Computed properties of K2YBiS4 (P2/m)

The starting structure is a calculated one from the Alexandria database (agm004816460).

How was it computed?
Structure relaxed by r2SCAN in the program VASP. Relaxed separately: the hybrid HSE06 (VASP), PBEsol (VASP) and the machine-learned potential PET-OMAD-S.

Computing times, on virtual CPUs of a shared Intel Xeon server
Method | k-points | One run
r2SCAN (VASP) | 4×6×3 | 4.4 min on 1 CPU
PBEsol (VASP) | 4×6×3 | 2.6 min on 1 CPU
mBJ (VASP) | 4×6×3 | 4.7 min on 1 CPU
PBE0 (VASP) | 2×3×2 | 2.9 min on 4 CPUs
HSE06 (VASP) | 2×4×2 | 3.1 min on 16 CPUs
PET-OMAD-S | n/a | under 1 s on 1 CPU
One run is the wall time to compute the 8-atom cell from scratch, at fixed geometry with those k-points, plus any analysis of its bands, orbitals and charges, which differs between methods. Semilocal runs correct the energies, forces and stresses of HSE06 (VASP) for a coarse k-mesh, and a single run's time leaves them out.

Spin-orbit coupling is left out of the properties listed below, though the crystal holds Bi. The formation energy's elemental references include the S8 molecule. The HSE06 k-mesh is coarse, which can put its gap about 0.05 eV off.

Where are the atoms?
The crystal is monoclinic, P2/m (No. 10), with a = 7.110 Å, b = 4.081 Å, c = 7.696 Å, β = 107.7°. Its sites are S 2m (0.228, 0, 0.704), 2n (0.256, 1/2, 0.291); K 1a (0, 0, 0), 1e (1/2, 1/2, 0); Y 1f (0, 1/2, 1/2); Bi 1g (1/2, 0, 1/2). K has 6 S at 3.16 to 3.22 Å; Y has 6 S at 2.77 to 2.78 Å; Bi has 6 S at 2.84 Å.

What is known of its stability?
At 0 K, PBEsol finds no imaginary vibration at the zone centre.

What does the calculation predict?
Property | r2SCAN | HSE06 | PBEsol | PET-OMAD-S
Band gap (eV) | 2.49 | 2.85 | 2.12 | n/a
Formation energy (eV/atom) | −1.571 | −1.454 | −1.382 | −1.393
Volume per atom (Å³) | 26.59 | 26.55 | 25.84 | 25.78
Mean static permittivity | n/a | n/a | 18.6 | n/a
Bulk modulus (GPa) | 45 | n/a | 45 | 42
Harmonic-mean electron mass (m_e) | 0.431 | n/a | 0.402 | n/a
Mean electronic permittivity | n/a | n/a | 6.11 | n/a
Shear modulus (GPa) | 28 | n/a | 27 | 26

In r2SCAN the gap is indirect; the valence edge is mainly S p; the conduction edge is mainly Bi p.